Relaxed structures: SrCaRu2O6

In SrCaRu2O6, every Ca atom was replaced by Fe, Ba or Pb. Each began in the structure of SrCaRu2O6, and the atoms and the lattice relaxed within its symmetry.

SrBaRu2O6 (Fm-3m), spin-polarized, unstable to distortion according to a learned potential, relaxed in PBE (Quantum ESPRESSO):
{"group": "Fm-3m", "cell": {"a": 8.012}, "sites": [["Ba", "4b", 0, 0, 0.5], ["O", "24d", 0, 0.25, 0.25], ["Ru", "8c", 0.25, 0.25, 0.25], ["Sr", "4a", 0, 0, 0]]}

SrPbRu2O6 (Fm-3m), spin-polarized, unstable to distortion according to a learned potential, relaxed in PBE (Quantum ESPRESSO):
{"group": "Fm-3m", "cell": {"a": 7.954}, "sites": [["O", "24d", 0, 0.25, 0.25], ["Pb", "4b", 0, 0, 0.5], ["Ru", "8c", 0.25, 0.25, 0.25], ["Sr", "4a", 0, 0, 0]]}

SrPbRu2O6 (Fm-3m), held on the lattice of SrCaRu2O6, spin-polarized, relaxed in PBE (Quantum ESPRESSO):
{"group": "Fm-3m", "cell": {"a": 7.883}, "sites": [["O", "24d", 0, 0.25, 0.25], ["Pb", "4b", 0, 0, 0.5], ["Ru", "8c", 0.25, 0.25, 0.25], ["Sr", "4a", 0, 0, 0]]}
